Relaxed structures: CdHgS2

One point defect at a time was put into CdHgS2: S vacancy (next to 1 Cd and 3 Hg); Cd vacancy; F interstitial. The perfect cell has 28 atoms. Its lattice was held, and the atoms relaxed.

CdHgS2 (R3m), relaxed in r2SCAN+rVV10:
{"group": "R3m", "cell": {"a": 4.157, "c": 20.295}, "sites": [["Cd", "3a", 0, 0, 0.5007], ["Hg", "3a", 0, 0, 0.9997], ["S", "3a", 0, 0, 0.3757], ["S", "3a", 0, 0, 0.8739]]}

A neutral S vacancy (next to 1 Cd and 3 Hg) in CdHgS2 (R3m), 28-atom cell, relaxed in r2SCAN:
{"group": "R3", "cell": {"a": 11.054, "c": 20.404}, "sites": [["Cd", "3a", 0, 0, 0.0996], ["Cd", "9b", 0.0512, 0.238, 0.7342], ["Cd", "9b", 0.1375, 0.7111, 0.0696], ["Hg", "3a", 0, 0, 0.568], ["Hg", "9b", 0.0709, 0.2524, 0.2442], ["Hg", "9b", 0.1704, 0.1389, 0.9059], ["S", "3a", 0, 0, 0.4411], ["S", "9b", 0.0488, 0.2426, 0.1132], ["S", "9b", 0.067, 0.2529, 0.6091], ["S", "9b", 0.1418, 0.7318, 0.9437], ["S", "9b", 0.1483, 0.7167, 0.4448]]}

A neutral S vacancy (next to 1 Cd and 3 Hg) in CdHgS2 (R3m), 28-atom cell, relaxed in PBEsol:
{"group": "R3", "cell": {"a": 10.955, "c": 20.222}, "sites": [["Cd", "3a", 0, 0, 0.3308], ["Cd", "9b", 0.0439, 0.8041, 0.0255], ["Cd", "9b", 0.1466, 0.429, 0.3612], ["Hg", "3a", 0, 0, 0.8599], ["Hg", "9b", 0.0327, 0.861, 0.5223], ["Hg", "9b", 0.1503, 0.4179, 0.8517], ["S", "3a", 0, 0, 0.9869], ["S", "9b", 0.0499, 0.8151, 0.6499], ["S", "9b", 0.0632, 0.8067, 0.1514], ["S", "9b", 0.1394, 0.4238, 0.982], ["S", "9b", 0.147, 0.4137, 0.4862]]}

A neutral S vacancy (next to 1 Cd and 3 Hg) in CdHgS2 (R3m), 28-atom cell, relaxed in r2SCAN+rVV10:
{"group": "R3", "cell": {"a": 10.998, "c": 20.295}, "sites": [["Cd", "3a", 0, 0, 0.3307], ["Cd", "9b", 0.0439, 0.8034, 0.0258], ["Cd", "9b", 0.1471, 0.4296, 0.361], ["Hg", "3a", 0, 0, 0.861], ["Hg", "9b", 0.0308, 0.8618, 0.5212], ["Hg", "9b", 0.1522, 0.413, 0.8515], ["S", "3a", 0, 0, 0.9879], ["S", "9b", 0.05, 0.815, 0.6494], ["S", "9b", 0.0661, 0.8088, 0.1519], ["S", "9b", 0.1392, 0.4238, 0.9823], ["S", "9b", 0.1483, 0.4134, 0.4864]]}

A neutral Cd vacancy in CdHgS2 (R3m), 28-atom cell, spin-polarized, relaxed in r2SCAN:
{"group": "R3", "cell": {"a": 11.054, "c": 20.404}, "sites": [["Cd", "9b", 0.049, 0.2442, 0.5968], ["Cd", "9b", 0.1435, 0.7195, 0.9312], ["Hg", "3a", 0, 0, 0.4305], ["Hg", "9b", 0.0447, 0.2381, 0.0885], ["Hg", "9b", 0.1481, 0.7053, 0.4297], ["S", "3a", 0, 0, 0.3037], ["S", "3a", 0, 0, 0.8133], ["S", "9b", 0.046, 0.2291, 0.9671], ["S", "9b", 0.0489, 0.2404, 0.4701], ["S", "9b", 0.1431, 0.7123, 0.8045], ["S", "9b", 0.1437, 0.7146, 0.3032]]}

A neutral Cd vacancy in CdHgS2 (R3m), 28-atom cell, spin-polarized, relaxed in PBEsol:
{"group": "R3", "cell": {"a": 10.955, "c": 20.222}, "sites": [["Cd", "9b", 0.054, 0.8106, 0.307], ["Cd", "9b", 0.1374, 0.4224, 0.641], ["Hg", "3a", 0, 0, 0.1415], ["Hg", "9b", 0.0399, 0.8152, 0.8083], ["Hg", "9b", 0.1405, 0.4283, 0.1497], ["S", "3a", 0, 0, 0.2678], ["S", "3a", 0, 0, 0.7574], ["S", "9b", 0.0461, 0.8098, 0.4338], ["S", "9b", 0.0479, 0.8099, 0.9347], ["S", "9b", 0.1419, 0.4266, 0.7678], ["S", "9b", 0.152, 0.4401, 0.2714]]}

A neutral Cd vacancy in CdHgS2 (R3m), 28-atom cell, spin-polarized, relaxed in r2SCAN+rVV10:
{"group": "R3", "cell": {"a": 10.998, "c": 20.295}, "sites": [["Cd", "9b", 0.0544, 0.8105, 0.3066], ["Cd", "9b", 0.1373, 0.421, 0.6411], ["Hg", "3a", 0, 0, 0.1407], ["Hg", "9b", 0.0381, 0.8152, 0.8079], ["Hg", "9b", 0.1402, 0.4288, 0.1507], ["S", "3a", 0, 0, 0.2677], ["S", "3a", 0, 0, 0.7556], ["S", "9b", 0.0454, 0.8097, 0.4335], ["S", "9b", 0.0486, 0.8109, 0.9345], ["S", "9b", 0.141, 0.4259, 0.768], ["S", "9b", 0.1549, 0.4436, 0.2723]]}

A neutral F interstitial in CdHgS2 (R3m), 28-atom cell, relaxed in r2SCAN:
{"group": "R3", "cell": {"a": 11.054, "c": 20.404}, "sites": [["Cd", "3a", 0, 0, 0.2177], ["Cd", "9b", 0.0403, 0.2159, 0.8849], ["Cd", "9b", 0.1523, 0.7253, 0.2208], ["F", "3a", 0, 0, 0.8504], ["Hg", "3a", 0, 0, 0.7219], ["Hg", "9b", 0.0425, 0.2345, 0.3799], ["Hg", "9b", 0.1383, 0.7129, 0.7206], ["S", "3a", 0, 0, 0.0923], ["S", "3a", 0, 0, 0.5947], ["S", "9b", 0.0347, 0.2346, 0.2559], ["S", "9b", 0.0449, 0.2426, 0.7585], ["S", "9b", 0.1284, 0.7142, 0.5966], ["S", "9b", 0.1436, 0.7098, 0.0951]]}

A neutral F interstitial in CdHgS2 (R3m), 28-atom cell, relaxed in PBEsol:
{"group": "R3", "cell": {"a": 10.955, "c": 20.222}, "sites": [["Cd", "3a", 0, 0, 0.0679], ["Cd", "9b", 0.058, 0.8181, 0.7317], ["Cd", "9b", 0.1561, 0.4487, 0.0675], ["F", "3a", 0, 0, 0.4361], ["Hg", "3a", 0, 0, 0.5645], ["Hg", "9b", 0.0465, 0.8057, 0.232], ["Hg", "9b", 0.1416, 0.4319, 0.5716], ["S", "3a", 0, 0, 0.1933], ["S", "3a", 0, 0, 0.6913], ["S", "9b", 0.0436, 0.8101, 0.8574], ["S", "9b", 0.0474, 0.7961, 0.356], ["S", "9b", 0.1341, 0.4319, 0.696], ["S", "9b", 0.1362, 0.4242, 0.1938]]}

A neutral F interstitial in CdHgS2 (R3m), 28-atom cell, relaxed in r2SCAN+rVV10:
{"group": "R3", "cell": {"a": 10.998, "c": 20.295}, "sites": [["Cd", "3a", 0, 0, 0.0686], ["Cd", "9b", 0.059, 0.8192, 0.7316], ["Cd", "9b", 0.1574, 0.4509, 0.0672], ["F", "3a", 0, 0, 0.4356], ["Hg", "3a", 0, 0, 0.5638], ["Hg", "9b", 0.0463, 0.8044, 0.2313], ["Hg", "9b", 0.1411, 0.4326, 0.5729], ["S", "3a", 0, 0, 0.194], ["S", "3a", 0, 0, 0.6908], ["S", "9b", 0.0425, 0.8103, 0.8572], ["S", "9b", 0.0471, 0.7945, 0.3555], ["S", "9b", 0.1332, 0.4324, 0.6969], ["S", "9b", 0.1351, 0.4241, 0.1937]]}
